InB5P3As3 (Cm)

The starting structure is that of BP (F-43m), with 1/6 of the B replaced by In and 1/2 of the P replaced by As in one ordered arrangement.

VASP relaxed the cell in r2SCAN, with PBE PAW potentials (B, P, As, In_d), a 520 eV cutoff, Gaussian smearing of 0.1 eV. A copy was also relaxed with PBEsol (VASP), the machine-learned potential SevenNet-0 and BEEF-vdW (VASP).

Computing times, on virtual CPUs of a shared Intel Xeon server
Method | k-points | One run
r2SCAN (VASP) | 10×10×4 | 3.4 min on 12 CPUs
PBEsol (VASP) | 10×10×4 | 4.8 min on 4 CPUs
BEEF-vdW (VASP) | 10×10×4 | 5.1 min on 8 CPUs
HSE06 (VASP) | 10×10×4 | 2.7 h on 16 CPUs
SevenNet-0 | n/a | under 1 s on 1 CPU
One run is the wall time to compute the 12-atom cell from scratch, at fixed geometry with those k-points, plus any analysis of its bands, orbitals and charges, which differs between methods. HSE06 (VASP) takes its exact exchange from every second k-point along each axis.

The formation energy's elemental references include orthorhombic P. BEEF-vdW is a GGA with nonlocal correlation for dispersion forces, fitted with surface chemistry in mind. The density of states is a broadened average over interpolated bands, and can be 20% or more from the value at the Fermi level itself.

The crystal is monoclinic (Cm). Its primitive cell in extended XYZ format, in Å:
12
Lattice="-5.6853 -1.6807 -0.0022 -5.6853 1.6807 -0.0022 4.188 0 -9.1516" pbc="T T T"
B 4.089 0 -9.139
B -3.066 0 -1.363
B -6.289 0 -2.791
B -0.882 0 -6.373
B -4.055 0 -7.737
P 1.017 0 -6.858
P -2.061 0 -8.064
P -1.139 0 -1.791
As -4.267 0 -2.974
As -6.802 0 -5.1
As -9.327 0 -0.328
In 2.102 0 -4.701

At 0 K, SevenNet-0 finds no imaginary vibration in a supercell of 48 atoms.

Property | r2SCAN | PBEsol | SevenNet-0 | BEEF-vdW
Formation energy (eV/atom) | −0.067 | −0.008 | −0.080 | 0.030
Volume per atom (Å³) | 14.58 | 14.39 | 14.48 | 14.89
Bulk modulus (GPa) | n/a | n/a | 117 | n/a
Density of states within 0.4 eV of E_F (states/eV per atom) | 0.11 | 0.12 | n/a | 0.12

It has no band gap in r2SCAN. It has none in HSE06 either.